Relaxed structures: Ti5Sb

Films of Ti5Sb were cut with (010) or (100) faces. Each has the bulk's composition, and bare surfaces. The in-plane lattice was held at the bulk's, and all atoms relaxed.

The (100) surface of Ti5Sb (Cmmm), 12.0 Å film, relaxed in r2SCAN:
36
Lattice="13.1745 0 0 0 3.9895 0 0 0 22.9894" pbc="T T F"
Sb 0 1.995 6.331
Ti 2.117 0 6.569
Ti 6.587 0 6.591
Ti 11.058 0 6.569
Ti 4.386 1.995 6.625
Ti 8.788 1.995 6.625
Ti 0 0 8.396
Ti 2.282 1.995 8.431
Ti 10.892 1.995 8.431
Ti 4.409 0 8.499
Ti 8.766 0 8.499
Sb 6.587 1.995 8.523
Sb 0 1.995 10.439
Ti 2.256 0 10.483
Ti 6.587 0 10.513
Ti 10.918 0 10.483
Ti 4.331 1.995 10.49
Ti 8.844 1.995 10.49
Ti 0 0 12.476
Ti 4.331 0 12.507
Ti 8.844 0 12.507
Ti 2.256 1.995 12.5
Ti 10.918 1.995 12.5
Sb 6.587 1.995 12.551
Ti 2.178 0 14.49
Ti 10.996 0 14.49
Sb 0 1.995 14.466
Ti 6.587 0 14.593
Ti 4.305 1.995 14.559
Ti 8.87 1.995 14.559
Ti 0 0 16.398
Ti 4.471 0 16.421
Ti 8.704 0 16.421
Ti 2.201 1.995 16.364
Ti 10.973 1.995 16.364
Sb 6.587 1.995 16.658

The (100) surface of Ti5Sb (Cmmm), 12.0 Å film, relaxed in PBEsol:
36
Lattice="13.0211 0 0 0 3.9512 0 0 0 22.9894" pbc="T T F"
Sb 0 1.976 6.369
Ti 2.111 0 6.613
Ti 6.511 0 6.644
Ti 10.91 0 6.613
Ti 4.331 1.976 6.677
Ti 8.691 1.976 6.677
Ti 0 0 8.418
Ti 4.358 0 8.535
Ti 8.663 0 8.535
Ti 2.242 1.976 8.455
Ti 10.779 1.976 8.455
Sb 6.511 1.976 8.556
Sb 0 1.976 10.447
Ti 2.222 0 10.493
Ti 6.511 0 10.525
Ti 10.799 0 10.493
Ti 4.285 1.976 10.5
Ti 8.736 1.976 10.5
Ti 0 0 12.465
Ti 4.288 0 12.497
Ti 8.733 0 12.497
Ti 2.225 1.976 12.489
Sb 6.511 1.976 12.543
Ti 10.796 1.976 12.489
Sb 0 1.976 14.433
Ti 2.152 0 14.455
Ti 10.869 0 14.455
Ti 4.269 1.976 14.534
Ti 8.752 1.976 14.534
Ti 6.511 0 14.572
Ti 0 0 16.345
Ti 2.18 1.976 16.312
Ti 10.841 1.976 16.312
Ti 4.4 0 16.376
Ti 8.621 0 16.376
Sb 6.511 1.976 16.62
